Relaxed structures: ZnCr2S4

In ZnCr2S4, one Zn atom in 4 was replaced by Mg, Ga or In. All runs used one cell of 28 atoms, in which the atoms and the lattice relaxed.

Mg substituting for Zn in ZnCr2S4 (I41/amd), 1 in 4, spin-polarized, relaxed in PBE (VASP):
{"group": "P-4m2", "cell": {"a": 7.123, "c": 10.079}, "sites": [["Cr", "4j", 0, 0.2512, 0.3768], ["Cr", "4k", 0.2508, 0.5, 0.127], ["Mg", "1a", 0, 0, 0], ["S", "4j", 0, 0.2281, 0.6151], ["S", "4j", 0, 0.2765, 0.14], ["S", "4k", 0.2293, 0.5, 0.366], ["S", "4k", 0.2705, 0.5, 0.8865], ["Zn", "1c", 0.5, 0.5, 0.5], ["Zn", "2g", 0, 0.5, 0.7501]]}

Ga substituting for Zn in ZnCr2S4 (I41/amd), 1 in 4, spin-polarized, relaxed in PBE (VASP):
{"group": "P-4m2", "cell": {"a": 7.088, "c": 10.015}, "sites": [["Cr", "4j", 0, 0.25, 0.3756], ["Cr", "4k", 0.2524, 0.5, 0.1239], ["Ga", "1a", 0, 0, 0], ["S", "4j", 0, 0.2287, 0.6141], ["S", "4j", 0, 0.272, 0.1347], ["S", "4k", 0.229, 0.5, 0.3636], ["S", "4k", 0.2714, 0.5, 0.8848], ["Zn", "1c", 0.5, 0.5, 0.5], ["Zn", "2g", 0, 0.5, 0.7482]]}

In substituting for Zn in ZnCr2S4 (I41/amd), 1 in 4, spin-polarized, relaxed in PBE (VASP):
{"group": "P-4m2", "cell": {"a": 7.139, "c": 10.087}, "sites": [["Cr", "4j", 0, 0.2514, 0.3789], ["Cr", "4k", 0.2546, 0.5, 0.1269], ["In", "1a", 0, 0, 0], ["S", "4j", 0, 0.2271, 0.6157], ["S", "4j", 0, 0.2836, 0.1432], ["S", "4k", 0.2293, 0.5, 0.3664], ["S", "4k", 0.2702, 0.5, 0.8866], ["Zn", "1c", 0.5, 0.5, 0.5], ["Zn", "2g", 0, 0.5, 0.7488]]}
